Relaxed structures: GaAl6P2As5

In GaAl6P2As5, one As atom in 10 (site 4 of 5) was replaced by Si or S. All runs used one cell of 28 atoms, in which the atoms and the lattice relaxed.

GaAl6P2As5 (Imm2), relaxed in SG4 (VASP):
{"group": "Imm2", "cell": {"a": 3.962, "b": 3.962, "c": 39.19}, "sites": [["Al", "2b", 0, 0.5, 0.1437], ["Al", "2b", 0, 0.5, 0.2898], ["Al", "2b", 0, 0.5, 0.5706], ["Al", "2b", 0, 0.5, 0.7168], ["Al", "2b", 0, 0.5, 0.8573], ["Al", "2b", 0, 0.5, 0.9974], ["As", "2a", 0, 0, 0.034], ["As", "2a", 0, 0, 0.1802], ["As", "2a", 0, 0, 0.461], ["As", "2a", 0, 0, 0.6071], ["As", "2a", 0, 0, 0.7533], ["Ga", "2b", 0, 0.5, 0.4246], ["P", "2a", 0, 0, 0.3236], ["P", "2a", 0, 0, 0.8909]]}

GaAl6P2As5 (Imm2), relaxed in r2SCAN+rVV10+SOC (our DFT code):
{"group": "Imm2", "cell": {"a": 3.964, "b": 3.964, "c": 39.22}, "sites": [["Al", "2b", 0, 0.5, 0.0023], ["Al", "2b", 0, 0.5, 0.1427], ["Al", "2b", 0, 0.5, 0.2835], ["Al", "2b", 0, 0.5, 0.4294], ["Al", "2b", 0, 0.5, 0.7107], ["Al", "2b", 0, 0.5, 0.8564], ["As", "2a", 0, 0, 0.0386], ["As", "2a", 0, 0, 0.32], ["As", "2a", 0, 0, 0.4659], ["As", "2a", 0, 0, 0.7471], ["As", "2a", 0, 0, 0.8929], ["Ga", "2b", 0, 0.5, 0.575], ["P", "2a", 0, 0, 0.1766], ["P", "2a", 0, 0, 0.6089]]}

GaAl6P2As5 (Imm2), relaxed in HSE06 (our DFT code):
{"group": "Imm2", "cell": {"a": 3.976, "b": 3.976, "c": 39.34}, "sites": [["Al", "2b", 0, 0.5, 0.0023], ["Al", "2b", 0, 0.5, 0.1428], ["Al", "2b", 0, 0.5, 0.2834], ["Al", "2b", 0, 0.5, 0.4293], ["Al", "2b", 0, 0.5, 0.7106], ["Al", "2b", 0, 0.5, 0.8564], ["As", "2a", 0, 0, 0.0386], ["As", "2a", 0, 0, 0.3199], ["As", "2a", 0, 0, 0.4658], ["As", "2a", 0, 0, 0.747], ["As", "2a", 0, 0, 0.8929], ["Ga", "2b", 0, 0.5, 0.5751], ["P", "2a", 0, 0, 0.1767], ["P", "2a", 0, 0, 0.6091]]}

Si substituting for As (site 4 of 5) in GaAl6P2As5 (Imm2), 1 in 10, relaxed in r2SCAN (our DFT code):
28
Lattice="-3.9499 3.9506 0 -3.9499 -3.9506 0 1.975 1.9753 19.9296" pbc="T T T"
Al -3.951 0.001 0.093
Al -3.949 3.95 0.093
As -5.925 0 1.527
As -1.975 0 1.526
Ga -1.977 -1.975 2.968
Ga -1.973 1.975 2.968
P -3.95 -1.975 4.312
P -3.95 1.975 4.304
Al -3.95 0.004 5.648
Al -3.95 3.946 5.648
P -5.925 0 6.992
P -1.975 0 6.992
Al -5.897 1.975 8.347
Al -2.003 1.975 8.347
As -3.95 -1.975 9.851
Si -3.95 1.975 9.852
Al -3.95 0.025 11.343
Al -3.95 3.925 11.343
As -1.975 0 12.802
As -1.975 3.951 12.801
Al -5.92 1.975 14.251
Al -1.98 1.975 14.251
As -3.95 1.975 15.699
As 0 1.975 15.69
Al -3.95 -0.002 17.139
Al 0 0.002 17.139
As -1.975 0 18.58
As -1.975 3.951 18.579

Si substituting for As (site 4 of 5) in GaAl6P2As5 (Imm2), 1 in 10, relaxed in PBEsol (our DFT code):
28
Lattice="-3.9423 3.9433 0 -3.9423 -3.9433 0 1.9711 1.9716 19.9306" pbc="T T T"
Al -3.943 0.001 0.1
Al -3.941 3.942 0.1
As -5.913 0 1.538
As -1.971 0 1.536
Ga -1.973 -1.971 2.977
Ga -1.969 1.971 2.977
P -3.942 -1.972 4.316
P -3.942 1.972 4.306
Al -3.942 0.005 5.648
Al -3.942 3.938 5.648
P -5.913 0 6.99
P -1.971 0 6.989
Al -5.885 1.972 8.341
Al -2 1.972 8.341
As -3.942 -1.972 9.845
Si -3.942 1.972 9.845
Al -3.942 0.027 11.334
Al -3.942 3.917 11.334
As -1.971 0 12.796
As -1.971 3.943 12.796
Al -5.908 1.971 14.249
Al -1.977 1.972 14.249
As -3.942 1.972 15.701
As 0 1.972 15.689
Al -3.942 -0.003 17.142
Al 0 0.003 17.142
As -1.971 0 18.586
As -1.971 3.943 18.584

Si substituting for As (site 4 of 5) in GaAl6P2As5 (Imm2), 1 in 10, relaxed in SG4 (VASP):
28
Lattice="-3.9326 3.9336 0 -3.9329 -3.9339 0 1.9665 1.967 19.9004" pbc="T T T"
Al -3.934 0.001 0.105
Al -3.931 3.932 0.105
As -5.899 0 1.543
As -1.966 0 1.541
Ga -1.969 -1.966 2.982
Ga -1.964 1.966 2.982
P -3.933 -1.967 4.316
P -3.933 1.967 4.306
Al -3.933 0.005 5.643
Al -3.932 3.928 5.643
P -5.899 0 6.977
P -1.966 0 6.977
Al -5.869 1.967 8.322
Al -1.996 1.967 8.322
As -3.933 -1.967 9.823
Si -3.933 1.967 9.824
Al -3.933 0.027 11.308
Al -3.933 3.906 11.308
As -1.966 0 12.771
As -1.966 3.934 12.77
Al -5.893 1.966 14.223
Al -1.972 1.967 14.223
As -3.933 1.967 15.676
As 0 1.967 15.663
Al -3.932 -0.003 17.116
Al -0.001 0.003 17.116
As -1.966 0 18.56
As -1.966 3.934 18.558

Si substituting for As (site 4 of 5) in GaAl6P2As5 (Imm2), 1 in 10, relaxed in r2SCAN+rVV10+SOC (our DFT code):
28
Lattice="-3.94 3.9406 0 -3.94 -3.9406 0 1.97 1.9703 19.8907" pbc="T T T"
Al -3.941 0.001 0.095
Al -3.939 3.94 0.095
As -5.91 0 1.526
As -1.97 0 1.524
Ga -1.972 -1.97 2.962
Ga -1.968 1.97 2.962
P -3.94 -1.97 4.301
P -3.94 1.97 4.293
Al -3.94 0.004 5.634
Al -3.94 3.936 5.634
P -5.91 0 6.976
P -1.97 0 6.976
Al -5.883 1.97 8.329
Al -1.997 1.97 8.329
As -3.94 -1.97 9.832
Si -3.94 1.97 9.832
Al -3.94 0.025 11.321
Al -3.94 3.916 11.321
As -1.97 0 12.778
As -1.97 3.941 12.777
Al -5.905 1.97 14.224
Al -1.975 1.97 14.224
As -3.94 1.97 15.67
As 0 1.97 15.66
Al -3.94 -0.002 17.107
Al 0 0.002 17.107
As -1.97 0 18.546
As -1.97 3.941 18.544

Si substituting for As (site 4 of 5) in GaAl6P2As5 (Imm2), 1 in 10, relaxed in HSE06 (our DFT code) (doubtful: the run may have ended in a false, metastable or unconverged electronic or spin state):
28
Lattice="-3.9379 3.9636 0 -3.9386 -3.9643 0 1.9693 1.9822 19.9576" pbc="T T T"
Al -3.939 0 0.087
Al -3.937 3.963 0.087
As -5.907 -0.001 1.53
As -1.969 0 1.528
Ga -1.97 -1.982 2.968
Ga -1.968 1.981 2.968
P -3.938 -1.982 4.323
P -3.938 1.982 4.317
Al -3.938 0.002 5.65
Al -3.938 3.961 5.65
P -5.907 -0.001 7.001
P -1.969 0 7.002
Al -5.874 1.981 8.344
Al -2.002 1.982 8.344
As -3.938 -1.982 9.879
Si -3.938 1.982 9.9
Al -3.939 0.021 11.358
Al -3.937 3.943 11.358
As -1.969 0 12.825
As -1.969 3.964 12.825
Al -5.901 1.982 14.269
Al -1.975 1.982 14.269
As -3.938 1.982 15.726
As 0 1.982 15.713
Al -3.938 -0.003 17.158
Al 0 0.003 17.158
As -1.969 0 18.607
As -1.969 3.964 18.606

S substituting for As (site 4 of 5) in GaAl6P2As5 (Imm2), 1 in 10, relaxed in r2SCAN (our DFT code):
28
Lattice="-3.9609 3.955 0 -3.9622 -3.9563 0 1.9811 1.9782 19.5807" pbc="T T T"
Al -3.96 -0.002 0.094
Al -0.001 0.001 0.094
As -5.942 -0.001 1.521
As -1.981 0 1.523
Ga -5.938 1.976 2.954
Ga -1.984 1.978 2.954
P -3.962 -1.978 4.284
P -3.961 1.977 4.303
Al -3.962 -0.013 5.612
Al 0 0.013 5.612
P -5.942 -0.001 6.964
P -1.981 0 6.964
Al -1.986 -1.978 8.242
Al -1.976 1.977 8.242
As -3.962 -1.978 9.675
S -3.961 1.977 9.672
Al -3.962 0.002 11.097
Al -3.961 3.953 11.097
As -1.981 0 12.483
As -1.98 3.955 12.484
Al -1.996 -1.978 13.939
Al -1.966 1.978 13.939
As -3.961 1.977 15.347
As 0 1.978 15.37
Al -3.962 0.005 16.806
Al -3.96 3.949 16.806
As -1.981 0 18.234
As -1.98 3.955 18.236

S substituting for As (site 4 of 5) in GaAl6P2As5 (Imm2), 1 in 10, relaxed in PBEsol (our DFT code):
28
Lattice="-3.9572 3.9514 0 -3.9596 -3.9538 0 1.9798 1.9769 19.5419" pbc="T T T"
Al -3.957 -0.003 0.1
Al -0.002 0.002 0.1
As -5.938 -0.002 1.527
As -1.979 -0.001 1.53
Ga -5.932 1.973 2.957
Ga -1.984 1.977 2.957
P -3.959 -1.977 4.275
P -3.958 1.975 4.3
Al -3.958 -0.016 5.6
Al 0 0.015 5.6
P -5.938 -0.002 6.945
P -1.979 -0.001 6.946
Al -5.935 1.974 8.223
Al -1.981 1.976 8.223
As -3.959 -1.977 9.649
S -3.958 1.975 9.644
Al -3.959 0.008 11.065
Al -3.957 3.942 11.065
As -1.979 -0.001 12.454
As -1.978 3.952 12.456
Al -1.998 -1.976 13.909
Al -1.96 1.975 13.909
As -3.958 1.975 15.312
As 0.001 1.976 15.343
Al -3.959 0.008 16.774
Al -3.956 3.942 16.774
As -1.979 -0.001 18.202
As -1.978 3.952 18.205

S substituting for As (site 4 of 5) in GaAl6P2As5 (Imm2), 1 in 10, relaxed in SG4 (VASP):
28
Lattice="-3.9469 3.9426 0 -3.9488 -3.9445 0 1.9744 1.9723 19.5119" pbc="T T T"
Al -3.945 -0.004 0.103
Al -0.003 0.003 0.103
As -5.922 -0.001 1.531
As -1.974 0 1.535
Ga -5.915 1.969 2.961
Ga -1.98 1.973 2.961
P -3.948 -1.973 4.272
P -3.947 1.971 4.302
Al -3.948 -0.018 5.596
Al 0 0.017 5.596
P -5.922 -0.001 6.934
P -1.974 0 6.934
Al -5.916 1.971 8.206
Al -1.979 1.971 8.206
As -3.948 -1.973 9.629
S -3.947 1.971 9.623
Al -3.948 0.014 11.041
Al -3.947 3.928 11.041
As -1.974 0 12.431
As -1.973 3.943 12.431
Al -1.996 -1.972 13.883
Al -1.952 1.971 13.883
As -3.947 1.971 15.282
As 0 1.972 15.322
Al -3.949 0.011 16.747
Al -3.945 3.931 16.747
As -1.974 0 18.175
As -1.973 3.943 18.179

S substituting for As (site 4 of 5) in GaAl6P2As5 (Imm2), 1 in 10, relaxed in r2SCAN+rVV10+SOC (our DFT code):
28
Lattice="-3.9504 3.9455 0 -3.9507 -3.9458 0 1.9753 1.9729 19.539" pbc="T T T"
Al -3.949 -0.002 0.095
Al -0.001 0.002 0.095
As -5.926 0 1.519
As -1.975 0 1.521
Ga -5.921 1.972 2.947
Ga -1.979 1.974 2.947
P -3.951 -1.973 4.271
P -3.95 1.973 4.292
Al -3.951 -0.014 5.598
Al 0 0.014 5.598
P -5.926 0 6.948
P -1.975 0 6.948
Al -1.979 -1.972 8.224
Al -1.972 1.972 8.224
As -3.951 -1.973 9.655
S -3.95 1.973 9.652
Al -3.95 0.004 11.074
Al -3.951 3.942 11.074
As -1.975 0 12.458
As -1.975 3.946 12.457
Al -1.991 -1.973 13.91
Al -1.959 1.973 13.91
As -3.95 1.973 15.314
As 0 1.973 15.339
Al -3.951 0.007 16.771
Al -3.95 3.938 16.771
As -1.975 0 18.196
As -1.975 3.946 18.199

S substituting for As (site 4 of 5) in GaAl6P2As5 (Imm2), 1 in 10, relaxed in HSE06 (our DFT code):
28
Lattice="-3.9634 3.9551 0 -3.9647 -3.9564 0 1.9824 1.9782 19.5981" pbc="T T T"
Al -3.963 -0.002 0.093
Al -0.001 0.001 0.093
As -5.946 -0.001 1.522
As -1.982 0 1.524
Ga -5.942 1.976 2.962
Ga -1.985 1.978 2.962
P -3.964 -1.979 4.296
P -3.964 1.977 4.314
Al -3.964 -0.013 5.626
Al 0 0.012 5.626
P -5.946 -0.001 6.973
P -1.982 0 6.973
Al -1.983 -1.978 8.251
Al -1.981 1.977 8.251
As -3.964 -1.979 9.681
S -3.964 1.977 9.678
Al -3.964 0.005 11.104
Al -3.964 3.949 11.104
As -1.982 0 12.491
As -1.981 3.955 12.491
Al -1.997 -1.978 13.946
Al -1.967 1.978 13.946
As -3.964 1.977 15.357
As 0 1.978 15.38
Al -3.965 0.006 16.818
Al -3.963 3.949 16.818
As -1.982 0 18.248
As -1.981 3.955 18.25
